Relaxed structures: PbZnSe2

Sheets with different numbers of (0001) layers were taken from layered PbZnSe2, stacked as in the bulk. Indices refer to the conventional cell of the ordered crystal (P63mc). Each sheet stands free in vacuum, and its atoms and in-plane lattice relaxed.

PbZnSe2 (P63mc), relaxed in rev-vdW-DF2 (VASP):
{"group": "P6_3mc", "cell": {"a": 4.07, "c": 15.276}, "sites": [["Pb", "2b", "1/3", "2/3", 0.8245], ["Se", "2b", "1/3", "2/3", 0.1502], ["Se", "2b", "1/3", "2/3", 0.4309], ["Zn", "2b", "1/3", "2/3", 0.5944]]}

A sheet of PbZnSe2 (P63mc), 1 layer, relaxed in rev-vdW-DF2 (VASP):
4
Lattice="4.0479 0 0 -2.0239 3.5055 0 0 0 17.9746" pbc="T T F"
Se 2.024 1.169 6.615
Zn 0 2.337 7.122
Se 0 2.337 9.931
Pb 2.024 1.169 11.508

A sheet of PbZnSe2 (P63mc), 1 layer, relaxed in r2SCAN+rVV10 (VASP):
4
Lattice="4.0178 0 0 -2.0089 3.4795 0 0 0 17.9746" pbc="T T F"
Se 2.009 1.16 6.651
Zn 0 2.32 7.113
Se 0 2.32 9.927
Pb 2.009 1.16 11.485

A sheet of PbZnSe2 (P63mc), 2 layers, relaxed in rev-vdW-DF2 (VASP):
8
Lattice="4.025 0 0 -2.0125 3.4858 0 0 0 25.6402" pbc="T T F"
Se 2.013 1.162 6.362
Zn 0 2.324 7.076
Se 0 2.324 9.733
Pb 2.013 1.162 11.341
Se 0 2.324 14.365
Zn 2.013 1.162 15.078
Se 2.013 1.162 17.726
Pb 0 2.324 19.334

A sheet of PbZnSe2 (P63mc), 3 layers, relaxed in rev-vdW-DF2 (VASP):
12
Lattice="4.0458 0 0 -2.0229 3.5038 0 0 0 33.3057" pbc="T T F"
Se 2.023 1.168 6.435
Zn 0 2.336 7.073
Se 0 2.336 9.713
Pb 2.023 1.168 11.314
Se 0 2.336 14.192
Zn 2.023 1.168 14.968
Se 2.023 1.168 17.539
Pb 0 2.336 19.152
Se 2.023 1.168 22.007
Zn 0 2.336 22.775
Se 0 2.336 25.372
Pb 2.023 1.168 26.977
